Relaxed structures: InGaZnO4

One point defect at a time was put into InGaZnO4: Ga vacancy; In vacancy. The perfect cell has 28 atoms. Its lattice was held, and the atoms relaxed.

A neutral Ga vacancy in InGaZnO4 (R3m), 28-atom cell, spin-polarized, relaxed in PBEsol (Quantum ESPRESSO):
{"group": "R3m", "cell": {"a": 6.624, "c": 25.742}, "sites": [["Ga", "9b", 0.0015, 0.5008, 0.2141], ["In", "3a", 0, 0, 0.0021], ["In", "9b", 0.0018, 0.5009, 0.9983], ["O", "3a", 0, 0, 0.1192], ["O", "3a", 0, 0, 0.2949], ["O", "3a", 0, 0, 0.7039], ["O", "3a", 0, 0, 0.8773], ["O", "9b", 0.1677, 0.3354, 0.042], ["O", "9b", 0.1678, 0.3356, 0.6235], ["O", "9b", 0.1698, 0.3396, 0.4666], ["O", "9b", 0.1734, 0.3468, 0.2042], ["Zn", "3a", 0, 0, 0.7801], ["Zn", "9b", 0.0012, 0.5006, 0.7877]]}
